Relaxed structures: In2TiO5

In In2TiO5, one O atom in 30 (2-fold site) was replaced by N, F or S. All runs used one cell of 48 atoms, in which the atoms and the lattice relaxed.

In2TiO5 (Cmcm), relaxed in r2SCAN+D3(BJ):
{"group": "Cmcm", "cell": {"a": 3.896, "b": 10.583, "c": 10.285}, "sites": [["In", "8f", 0, 0.1409, 0.0684], ["O", "4c", 0, 0.2719, 0.25], ["O", "8f", 0, 0.05, 0.6221], ["O", "8f", 0, 0.2977, 0.5892], ["Ti", "4c", 0, 0.1714, 0.75]]}

N substituting for O (2-fold site) in In2TiO5 (Cmcm), 1 in 30, spin-polarized, relaxed in r2SCAN:
{"group": "Amm2", "cell": {"a": 10.318, "b": 11.725, "c": 10.63}, "sites": [["In", "4c", 0.1806, 0, 0.4709], ["In", "4c", 0.3191, 0, 0.1913], ["In", "8f", 0.1826, 0.1674, 0.9751], ["In", "8f", 0.3189, 0.1662, 0.6925], ["N", "2a", 0, 0, 0.6101], ["O", "2b", 0.5, 0, 0.0618], ["O", "4c", 0.128, 0, 0.2803], ["O", "4c", 0.1625, 0, 0.0344], ["O", "4c", 0.3406, 0, 0.6308], ["O", "4c", 0.3715, 0, 0.383], ["O", "4d", 0, 0.1651, 0.1012], ["O", "4e", 0.5, 0.1667, 0.5606], ["O", "8f", 0.129, 0.171, 0.7849], ["O", "8f", 0.1623, 0.1655, 0.5382], ["O", "8f", 0.3395, 0.1671, 0.1307], ["O", "8f", 0.3724, 0.1665, 0.8834], ["Ti", "2a", 0, 0, 0.1591], ["Ti", "2b", 0.5, 0, 0.5042], ["Ti", "4d", 0, 0.1703, 0.6659], ["Ti", "4e", 0.5, 0.1671, 0.0043]]}

N substituting for O (2-fold site) in In2TiO5 (Cmcm), 1 in 30, spin-polarized, relaxed in PBEsol:
{"group": "Amm2", "cell": {"a": 10.297, "b": 11.698, "c": 10.649}, "sites": [["In", "4c", 0.1794, 0, 0.4714], ["In", "4c", 0.319, 0, 0.1921], ["In", "8f", 0.1826, 0.167, 0.9747], ["In", "8f", 0.3188, 0.1661, 0.6928], ["N", "2a", 0, 0, 0.6059], ["O", "2b", 0.5, 0, 0.0617], ["O", "4c", 0.1275, 0, 0.2807], ["O", "4c", 0.1618, 0, 0.0358], ["O", "4c", 0.3414, 0, 0.63], ["O", "4c", 0.3714, 0, 0.3834], ["O", "4d", 0, 0.1655, 0.1018], ["O", "4e", 0.5, 0.1669, 0.5601], ["O", "8f", 0.1283, 0.1694, 0.7848], ["O", "8f", 0.1622, 0.1662, 0.5391], ["O", "8f", 0.34, 0.167, 0.13], ["O", "8f", 0.3729, 0.1666, 0.8832], ["Ti", "2a", 0, 0, 0.1595], ["Ti", "2b", 0.5, 0, 0.5045], ["Ti", "4d", 0, 0.1693, 0.6649], ["Ti", "4e", 0.5, 0.1672, 0.0046]]}

N substituting for O (2-fold site) in In2TiO5 (Cmcm), 1 in 30, spin-polarized, relaxed in r2SCAN+D3(BJ):
{"group": "Amm2", "cell": {"a": 10.287, "b": 11.703, "c": 10.605}, "sites": [["In", "4c", 0.1803, 0, 0.4709], ["In", "4c", 0.3192, 0, 0.1915], ["In", "8f", 0.1825, 0.1674, 0.975], ["In", "8f", 0.319, 0.1662, 0.6926], ["N", "2a", 0, 0, 0.6102], ["O", "2b", 0.5, 0, 0.0619], ["O", "4c", 0.1279, 0, 0.2803], ["O", "4c", 0.1626, 0, 0.0342], ["O", "4c", 0.3406, 0, 0.631], ["O", "4c", 0.3716, 0, 0.383], ["O", "4d", 0, 0.165, 0.101], ["O", "4e", 0.5, 0.1667, 0.5606], ["O", "8f", 0.1289, 0.1712, 0.7849], ["O", "8f", 0.1622, 0.1655, 0.538], ["O", "8f", 0.3395, 0.1671, 0.131], ["O", "8f", 0.3725, 0.1665, 0.8834], ["Ti", "2a", 0, 0, 0.1586], ["Ti", "2b", 0.5, 0, 0.5046], ["Ti", "4d", 0, 0.1703, 0.6655], ["Ti", "4e", 0.5, 0.1671, 0.0048]]}

N substituting for O (2-fold site) in In2TiO5 (Cmcm), 1 in 30, spin-polarized, relaxed in HSE06:
{"group": "Amm2", "cell": {"a": 10.31, "b": 11.665, "c": 10.615}, "sites": [["In", "4c", 0.1811, 0, 0.4703], ["In", "4c", 0.319, 0, 0.1913], ["In", "8f", 0.1829, 0.1676, 0.975], ["In", "8f", 0.3185, 0.1661, 0.6927], ["N", "2a", 0, 0, 0.6128], ["O", "2b", 0.5, 0, 0.0609], ["O", "4c", 0.1279, 0, 0.2802], ["O", "4c", 0.1617, 0, 0.0349], ["O", "4c", 0.3417, 0, 0.6303], ["O", "4c", 0.3717, 0, 0.3828], ["O", "4d", 0, 0.1649, 0.1023], ["O", "4e", 0.5, 0.1667, 0.5591], ["O", "8f", 0.129, 0.1714, 0.7851], ["O", "8f", 0.1613, 0.1652, 0.5388], ["O", "8f", 0.3401, 0.1672, 0.1301], ["O", "8f", 0.3725, 0.1665, 0.8833], ["Ti", "2a", 0, 0, 0.1597], ["Ti", "2b", 0.5, 0, 0.5035], ["Ti", "4d", 0, 0.1706, 0.667], ["Ti", "4e", 0.5, 0.1673, 0.0034]]}

F substituting for O (2-fold site) in In2TiO5 (Cmcm), 1 in 30, relaxed in r2SCAN:
{"group": "Amm2", "cell": {"a": 10.373, "b": 11.664, "c": 10.696}, "sites": [["F", "2a", 0, 0, 0.6301], ["In", "4c", 0.1882, 0, 0.47], ["In", "4c", 0.3185, 0, 0.1889], ["In", "8f", 0.1836, 0.1682, 0.974], ["In", "8f", 0.3182, 0.166, 0.693], ["O", "2b", 0.5, 0, 0.0609], ["O", "4c", 0.1299, 0, 0.2821], ["O", "4c", 0.1593, 0, 0.0345], ["O", "4c", 0.3381, 0, 0.6277], ["O", "4c", 0.3733, 0, 0.3797], ["O", "4d", 0, 0.1643, 0.1114], ["O", "4e", 0.5, 0.1657, 0.5591], ["O", "8f", 0.13, 0.1728, 0.7845], ["O", "8f", 0.1525, 0.1632, 0.5371], ["O", "8f", 0.3373, 0.1681, 0.1278], ["O", "8f", 0.3722, 0.1669, 0.8826], ["Ti", "2a", 0, 0, 0.1649], ["Ti", "2b", 0.5, 0, 0.5011], ["Ti", "4d", 0, 0.1812, 0.668], ["Ti", "4e", 0.5, 0.1677, 0.0021]]}

F substituting for O (2-fold site) in In2TiO5 (Cmcm), 1 in 30, relaxed in PBEsol:
{"group": "Amm2", "cell": {"a": 10.368, "b": 11.609, "c": 10.737}, "sites": [["F", "2a", 0, 0, 0.6339], ["In", "4c", 0.1889, 0, 0.4694], ["In", "4c", 0.3185, 0, 0.189], ["In", "8f", 0.1839, 0.1685, 0.9739], ["In", "8f", 0.3181, 0.166, 0.6934], ["O", "2b", 0.5, 0, 0.0597], ["O", "4c", 0.1296, 0, 0.2823], ["O", "4c", 0.158, 0, 0.0356], ["O", "4c", 0.3393, 0, 0.6263], ["O", "4c", 0.3737, 0, 0.379], ["O", "4d", 0, 0.1643, 0.1131], ["O", "4e", 0.5, 0.1658, 0.557], ["O", "8f", 0.1298, 0.1736, 0.785], ["O", "8f", 0.1513, 0.1629, 0.5384], ["O", "8f", 0.3381, 0.1683, 0.1263], ["O", "8f", 0.3725, 0.1666, 0.8821], ["Ti", "2a", 0, 0, 0.1657], ["Ti", "2b", 0.5, 0, 0.5002], ["Ti", "4d", 0, 0.1809, 0.669], ["Ti", "4e", 0.5, 0.1679, 0.0012]]}

F substituting for O (2-fold site) in In2TiO5 (Cmcm), 1 in 30, relaxed in r2SCAN+D3(BJ):
{"group": "Amm2", "cell": {"a": 10.34, "b": 11.64, "c": 10.674}, "sites": [["F", "2a", 0, 0, 0.6301], ["In", "4c", 0.188, 0, 0.4698], ["In", "4c", 0.3186, 0, 0.1891], ["In", "8f", 0.1834, 0.1683, 0.9739], ["In", "8f", 0.3184, 0.166, 0.6933], ["O", "2b", 0.5, 0, 0.061], ["O", "4c", 0.1298, 0, 0.2821], ["O", "4c", 0.1593, 0, 0.0342], ["O", "4c", 0.338, 0, 0.6278], ["O", "4c", 0.3733, 0, 0.3797], ["O", "4d", 0, 0.1643, 0.1107], ["O", "4e", 0.5, 0.1657, 0.5594], ["O", "8f", 0.13, 0.1728, 0.7845], ["O", "8f", 0.1524, 0.1631, 0.5369], ["O", "8f", 0.3373, 0.1681, 0.128], ["O", "8f", 0.3722, 0.1669, 0.8826], ["Ti", "2a", 0, 0, 0.1643], ["Ti", "2b", 0.5, 0, 0.5016], ["Ti", "4d", 0, 0.181, 0.6675], ["Ti", "4e", 0.5, 0.1677, 0.0027]]}

F substituting for O (2-fold site) in In2TiO5 (Cmcm), 1 in 30, relaxed in HSE06:
{"group": "Amm2", "cell": {"a": 10.372, "b": 11.572, "c": 10.719}, "sites": [["F", "2a", 0, 0, 0.6373], ["In", "4c", 0.1894, 0, 0.4685], ["In", "4c", 0.3187, 0, 0.1888], ["In", "8f", 0.1841, 0.1687, 0.9738], ["In", "8f", 0.3179, 0.1658, 0.6938], ["O", "2b", 0.5, 0, 0.0595], ["O", "4c", 0.13, 0, 0.2816], ["O", "4c", 0.1578, 0, 0.0348], ["O", "4c", 0.3395, 0, 0.6265], ["O", "4c", 0.3734, 0, 0.379], ["O", "4d", 0, 0.1646, 0.1139], ["O", "4e", 0.5, 0.1658, 0.5558], ["O", "8f", 0.13, 0.174, 0.785], ["O", "8f", 0.1507, 0.1625, 0.538], ["O", "8f", 0.3382, 0.1685, 0.1265], ["O", "8f", 0.3722, 0.1666, 0.8824], ["Ti", "2a", 0, 0, 0.166], ["Ti", "2b", 0.5, 0, 0.4996], ["Ti", "4d", 0, 0.1811, 0.6698], ["Ti", "4e", 0.5, 0.1682, 0.0008]]}

S substituting for O (2-fold site) in In2TiO5 (Cmcm), 1 in 30, relaxed in r2SCAN:
{"group": "Amm2", "cell": {"a": 10.364, "b": 11.955, "c": 10.569}, "sites": [["In", "4c", 0.185, 0, 0.4753], ["In", "4c", 0.32, 0, 0.1903], ["In", "8f", 0.1885, 0.1657, 0.9745], ["In", "8f", 0.3202, 0.1681, 0.687], ["O", "2b", 0.5, 0, 0.0578], ["O", "4c", 0.1289, 0, 0.2813], ["O", "4c", 0.1654, 0, 0.0313], ["O", "4c", 0.341, 0, 0.6314], ["O", "4c", 0.3724, 0, 0.3829], ["O", "4d", 0, 0.1567, 0.1], ["O", "4e", 0.5, 0.167, 0.5593], ["O", "8f", 0.1311, 0.1917, 0.7869], ["O", "8f", 0.1666, 0.1715, 0.5381], ["O", "8f", 0.3439, 0.1647, 0.1305], ["O", "8f", 0.374, 0.1625, 0.8793], ["S", "2a", 0, 0, 0.6315], ["Ti", "2a", 0, 0, 0.1624], ["Ti", "2b", 0.5, 0, 0.5056], ["Ti", "4d", 0, 0.197, 0.6746], ["Ti", "4e", 0.5, 0.1636, 0.0023]]}

S substituting for O (2-fold site) in In2TiO5 (Cmcm), 1 in 30, relaxed in PBEsol:
{"group": "Amm2", "cell": {"a": 10.35, "b": 11.922, "c": 10.595}, "sites": [["In", "4c", 0.1849, 0, 0.4749], ["In", "4c", 0.3198, 0, 0.1906], ["In", "8f", 0.1889, 0.1655, 0.9743], ["In", "8f", 0.3199, 0.168, 0.6872], ["O", "2b", 0.5, 0, 0.0569], ["O", "4c", 0.1287, 0, 0.2818], ["O", "4c", 0.165, 0, 0.0328], ["O", "4c", 0.3412, 0, 0.6303], ["O", "4c", 0.3728, 0, 0.3827], ["O", "4d", 0, 0.1563, 0.1013], ["O", "4e", 0.5, 0.1668, 0.5589], ["O", "8f", 0.1306, 0.1897, 0.787], ["O", "8f", 0.165, 0.1719, 0.5392], ["O", "8f", 0.3446, 0.1648, 0.1298], ["O", "8f", 0.3745, 0.1627, 0.879], ["S", "2a", 0, 0, 0.629], ["Ti", "2a", 0, 0, 0.163], ["Ti", "2b", 0.5, 0, 0.5055], ["Ti", "4d", 0, 0.197, 0.6743], ["Ti", "4e", 0.5, 0.1637, 0.0023]]}

S substituting for O (2-fold site) in In2TiO5 (Cmcm), 1 in 30, relaxed in r2SCAN+D3(BJ):
{"group": "Amm2", "cell": {"a": 10.328, "b": 11.933, "c": 10.539}, "sites": [["In", "4c", 0.1842, 0, 0.4754], ["In", "4c", 0.3199, 0, 0.1904], ["In", "8f", 0.1884, 0.1658, 0.9743], ["In", "8f", 0.3202, 0.168, 0.6871], ["O", "2b", 0.5, 0, 0.0583], ["O", "4c", 0.1286, 0, 0.2813], ["O", "4c", 0.1655, 0, 0.0308], ["O", "4c", 0.3409, 0, 0.6319], ["O", "4c", 0.3722, 0, 0.3831], ["O", "4d", 0, 0.1565, 0.0989], ["O", "4e", 0.5, 0.167, 0.5591], ["O", "8f", 0.1312, 0.1931, 0.7868], ["O", "8f", 0.1659, 0.1712, 0.5379], ["O", "8f", 0.3437, 0.1648, 0.1307], ["O", "8f", 0.374, 0.1621, 0.8793], ["S", "2a", 0, 0, 0.6342], ["Ti", "2a", 0, 0, 0.1615], ["Ti", "2b", 0.5, 0, 0.5059], ["Ti", "4d", 0, 0.1973, 0.6741], ["Ti", "4e", 0.5, 0.1637, 0.0028]]}

S substituting for O (2-fold site) in In2TiO5 (Cmcm), 1 in 30, relaxed in HSE06:
{"group": "Amm2", "cell": {"a": 10.354, "b": 11.906, "c": 10.56}, "sites": [["In", "4c", 0.1857, 0, 0.475], ["In", "4c", 0.3197, 0, 0.1907], ["In", "8f", 0.189, 0.1654, 0.9743], ["In", "8f", 0.3202, 0.1683, 0.6869], ["O", "2b", 0.5, 0, 0.0556], ["O", "4c", 0.129, 0, 0.2817], ["O", "4c", 0.1647, 0, 0.0322], ["O", "4c", 0.3414, 0, 0.6307], ["O", "4c", 0.3727, 0, 0.383], ["O", "4d", 0, 0.1567, 0.1029], ["O", "4e", 0.5, 0.1667, 0.5589], ["O", "8f", 0.1306, 0.1892, 0.7869], ["O", "8f", 0.1665, 0.1722, 0.5389], ["O", "8f", 0.345, 0.1643, 0.13], ["O", "8f", 0.3741, 0.163, 0.8792], ["S", "2a", 0, 0, 0.6276], ["Ti", "2a", 0, 0, 0.1638], ["Ti", "2b", 0.5, 0, 0.5051], ["Ti", "4d", 0, 0.1967, 0.6752], ["Ti", "4e", 0.5, 0.1632, 0.0014]]}
